Eu3Ir3Sb4 (I-43d)

The starting structure is that of Nd3Au3Bi4 (I-43d), with Nd replaced by Eu, Bi replaced by Sb, and Au replaced by Ir.

VASP relaxed the atoms and the lattice in PBE+U, with PBE PAW potentials (Sb, Eu, Ir), a 520 eV cutoff, Gaussian smearing of 0.1 eV, U = 6 eV on Eu f and 4×4×4 k-points along the computed cell's own vectors. The spins are collinear and spin–orbit coupling is left out, so no moment has an orbital part. An atom's moment is the part within a sphere round it, so the atoms' moments needn't add up to the cell's. In a test, a search of spin orders like the one below ended with antiparallel spins for three in four known antiferromagnets, and with parallel ones for seven in eight ferromagnets.

Computing times, on virtual CPUs of a shared Intel Xeon server
Method | k-points | Work | Runs | Total CPU time
PBE+U (VASP) | 4×4×4 | 1 cell of 20 atoms, relaxed | 4 | 28 h
A total includes any relaxation, mostly from another method's geometry, and further runs for band edges, spin states, other properties or references, whose cells and meshes can differ.

The PBE+U formation energy is against the pure elements, each relaxed by the same method, and has no fitted corrections. In a test on known compounds, such values lay typically 0.05 eV per atom from measured enthalpies, and over 0.18 in one case of ten. It doesn't show whether the crystal is stable against other compounds.

The crystal is cubic, I-43d (No. 220), with a = 10.010 Å. These and the sites are of the conventional cell, and the computed one has 20 atoms.

Element | Site | Position | Spin moment in PBE+U (μB)
Sb | 16c | 0.1796, 0.1796, 0.1796 | 0.00
Eu | 12b | 0, 1/4, 0.8750 | 6.70
Ir | 12a | 0, 1/4, 0.3750 | 0.01

Property | Method and value
Net spin moment of the 20-atom cell | PBE+U gives 42.54 μB
Formation energy | PBE+U gives −0.510 eV/atom
Volume | PBE+U gives 25.08 Å³ per atom

In PBE+U the state given has parallel spins, and no gap or one of under 0.1 eV. Its spins started with sizes of 7 μB on Eu. The crystal was first relaxed from a start with parallel spins, and two other patterns of signs were then tried at that geometry. The first state is the one given. The nearest other had antiparallel spins that cancel, and lay within 1 meV per atom of Eu of it, above or below. So small a difference leaves the true order open. The relaxation kept the symmetry of the atoms and their starting spins. Any distortions of under 0.02 Å were then averaged out.